Computed properties of Sr3HfRuO7 (I4mm)

The starting structure is that of Sr3Ru2O7 (I4/mmm), with half of the Ru replaced by Hf in one ordered arrangement.

We optimised the atoms and lattice with plane-wave PBE in VASP, keeping the symmetry. For comparison we relaxed it with the machine-learned potential MACE-MPA-0.

Computing times, on virtual CPUs of a shared server
Method | k-points | One run
PBE (VASP) | 8×8×8 | 4.2 min on 8 CPUs
MACE-MPA-0 | n/a | under 1 s on 1 CPU
One run is the wall time to compute the 12-atom cell from scratch, at fixed geometry with those k-points, plus any analysis of its bands, orbitals and charges, which differs between methods.

A machine-learned potential finds that this structure, once disturbed, distorts and gains at least 17 meV per atom. The density of states is a broadened average over interpolated bands, and can be 20% or more from the value at the Fermi level itself. PBE often misses the gap of magnetic compounds like this one. The spins were started parallel, and another order may lie lower.

Property | PBE | MACE-MPA-0
Formation energy (eV/atom) | −2.615 | −2.746
Spin moment per atom (μB) | 0.18 | n/a
Volume per atom (Å³) | 14.23 | 14.28
Bulk modulus (GPa) | n/a | 136
Density of states within 0.4 eV of E_F (states/eV per atom) | 0.24 | n/a

It has no band gap in PBE, and the states at the Fermi level are mainly Ru d and O p. In Quantum ESPRESSO, PBE converged to another spin state.

At 0 K, MACE-MPA-0 finds it unstable, with imaginary vibration in a supercell of 48 atoms (down to 153i cm⁻¹).

The crystal is tetragonal (I4mm). Its primitive cell in POSCAR format:
Sr3HfRuO7
1.0
-4.052 0 0
0 -4.052 0
-2.026 2.026 10.4014
O Sr Ru Hf
7 3 1 1
Direct
0.9027 0.5973 0.1946
0.4027 0.0973 0.1946
0.0973 0.4027 0.8054
0.5973 0.9027 0.8054
0.8011 0.1989 0.3978
0.0025 0.9975 0.9951
0.1957 0.8043 0.6085
0.5044 0.4956 0.9911
0.6833 0.3167 0.6334
0.3122 0.6878 0.3756
0.0992 0.9008 0.8015
0.9016 0.0984 0.1969